Computed properties of Ti2MoWS2Te6 (Cm)

This crystal was modelled from TiMoSTe3 (P3m1; itself made from MoTe2 by substitution) by replacing 50% of the Mo by W in an ordered pattern.

How was it computed?
r2SCAN+rVV10: meta-GGA DFT (our DFT code), gave the structure
rVV10: plane-wave DFT (our DFT code), relaxed for itself

Computing times, on virtual CPUs of a shared AMD EPYC server
Method | k-points | One run
r2SCAN+rVV10 (our DFT code) | 7×7×7 | 4.5 min on 4 CPUs
rVV10 (our DFT code) | 7×7×7 | 3.3 min on 2 CPUs
SCAN+rVV10 (VASP) | 7×7×7 | not given
r2SCAN+SOC (our DFT code) | 7×7×7 | 6.8 min on 8 CPUs
PBEsol0 (our DFT code) | 4×4×4 | 2.5 min on 4 CPUs
HSE06 (VASP) | 4×4×4 | not given
One run is the wall time to compute the 12-atom cell from scratch, at fixed geometry with those k-points, plus any analysis of its bands, orbitals and charges, which differs between methods.

The formation energy's elemental references include the S8 molecule.

What does the calculation predict?
Property | r2SCAN+rVV10 | rVV10
Formation energy (eV/atom) | −0.652 | −0.514
Volume per atom (Å³) | 24.67 | 25.36
Bulk modulus (GPa) | n/a | 39
Shear modulus (GPa) | n/a | 20

It has no band gap in r2SCAN+rVV10.

What is known of its stability?
At 0 K, r2SCAN+rVV10 finds no imaginary vibration at the zone centre.

Where are the atoms?
{"space_group": "Cm (No. 8)", "abc_angstrom": [27.928, 3.543, 6.133], "angles": [90, 102.67, 90], "sites": [["S", "2a", 0.4346, 0, 0.1011], ["S", "2a", 0.9346, 0, 0.6012], ["Ti", "2a", 0.8871, 0, 0.2201], ["Ti", "2a", 0.3872, 0, 0.7202], ["W", "2a", 0.1206, 0, 0.7864], ["Mo", "2a", 0.6206, 0, 0.2884], ["Te", "2a", 0.3164, 0, 0.9829], ["Te", "2a", 0.8164, 0, 0.483], ["Te", "2a", 0.5548, 0, 0.8887], ["Te", "2a", 0.0546, 0, 0.3879], ["Te", "2a", 0.6865, 0, 0.0202], ["Te", "2a", 0.1867, 0, 0.5198]]}